Relaxed structures: Sb2Te3

Biaxial strain was applied to a sheet of Sb2Te3 in its plane. Positive strain is tensile. Only the atoms relaxed in the strained cells.

A sheet of Sb2Te3, -0.5% biaxial strain in its plane, relaxed in PBE (GPAW):
5
Lattice="4.2797 0 0 -2.1398 3.7063 0 0 0 20.3069" pbc="T T F"
Te 2.14 1.235 6.435
Sb 0 2.471 8.148
Te 0 0 10.153
Sb 2.14 1.235 12.159
Te 0 2.471 13.872

A sheet of Sb2Te3, +0.5% biaxial strain in its plane, relaxed in PBE (GPAW):
5
Lattice="4.3227 0 0 -2.1613 3.7436 0 0 0 20.3069" pbc="T T F"
Te 2.161 1.248 6.471
Sb 0 2.496 8.166
Te 0 0 10.153
Sb 2.161 1.248 12.141
Te 0 2.496 13.836
